Relaxed structures: SnTe2

Sheets with different numbers of (0001) layers were taken from layered SnTe2, stacked as in the bulk. Each sheet stands free in vacuum, and its atoms and in-plane lattice relaxed.

SnTe2 (R-3m), relaxed in rev-vdW-DF2 (Quantum ESPRESSO):
{"group": "R-3m", "cell": {"a": 4.289, "c": 35.711}, "sites": [["Sn", "6c", 0, 0, 0.0812], ["Te", "6c", 0, 0, 0.2032], ["Te", "6c", 0, 0, 0.3646]]}

SnTe2 (R-3m), relaxed in SCAN+rVV10 (VASP):
{"group": "R-3m", "cell": {"a": 4.28, "c": 35.407}, "sites": [["Sn", "6c", 0, 0, 0.0789], ["Te", "6c", 0, 0, 0.2068], ["Te", "6c", 0, 0, 0.3622]]}

A sheet of SnTe2 (R-3m), 1 layer, unstable to distortion according to a learned potential, relaxed in rev-vdW-DF2 (Quantum ESPRESSO):
6
Lattice="4.2241 0 0 -2.1121 3.6582 0 0 0 22.3215" pbc="T T F"
Te 2.112 1.219 6.476
Sn 0 0 8.198
Te 0 2.439 10.017
Te 2.112 1.219 12.305
Sn 0 0 14.123
Te 0 2.439 15.846

A sheet of SnTe2 (R-3m), 1 layer, unstable to distortion according to a learned potential, relaxed in r2SCAN+D3(BJ) (VASP) (doubtful: this method may have relaxed the cell to another structure than the given one):
6
Lattice="4.1011 0 0 -2.0506 3.5517 0 0 0 22.3215" pbc="T T F"
Te 2.051 1.184 6.067
Sn 0 0 7.824
Te 0 2.368 9.59
Te 2.051 1.184 12.732
Sn 0 0 14.498
Te 0 2.368 16.255

A sheet of SnTe2 (R-3m), 1 layer, unstable to distortion according to a learned potential, relaxed in SCAN+rVV10 (VASP):
6
Lattice="4.2353 0 0 -2.1176 3.6678 0 0 0 22.3215" pbc="T T F"
Te 2.118 1.223 6.617
Sn 0 0 8.291
Te 0 2.445 10.1
Te 2.118 1.223 12.222
Sn 0 0 14.03
Te 0 2.445 15.704

A sheet of SnTe2 (R-3m), 2 layers, relaxed in rev-vdW-DF2 (Quantum ESPRESSO):
12
Lattice="4.2599 0 0 -2.1299 3.6891 0 0 0 34.2366" pbc="T T F"
Te 2.13 1.23 6.49
Sn 0 0 8.194
Te 0 2.459 10.004
Te 2.13 1.23 12.255
Sn 0 0 14.047
Te 0 2.459 15.812
Te 0 0 18.424
Sn 0 2.459 20.19
Te 2.13 1.23 21.981
Te 0 0 24.232
Sn 0 2.459 26.043
Te 2.13 1.23 27.747

A sheet of SnTe2 (R-3m), 2 layers, relaxed in SCAN+rVV10 (VASP):
12
Lattice="4.2788 0 0 -2.1394 3.7055 0 0 0 34.2366" pbc="T T F"
Te 2.139 1.235 6.801
Sn 0 0 8.456
Te 0 2.47 10.237
Te 2.139 1.235 12.29
Sn 0 0 14.07
Te 0 2.47 15.751
Te 0 0 18.486
Sn 0 2.47 20.166
Te 2.139 1.235 21.946
Te 0 0 24
Sn 0 2.47 25.78
Te 2.139 1.235 27.435
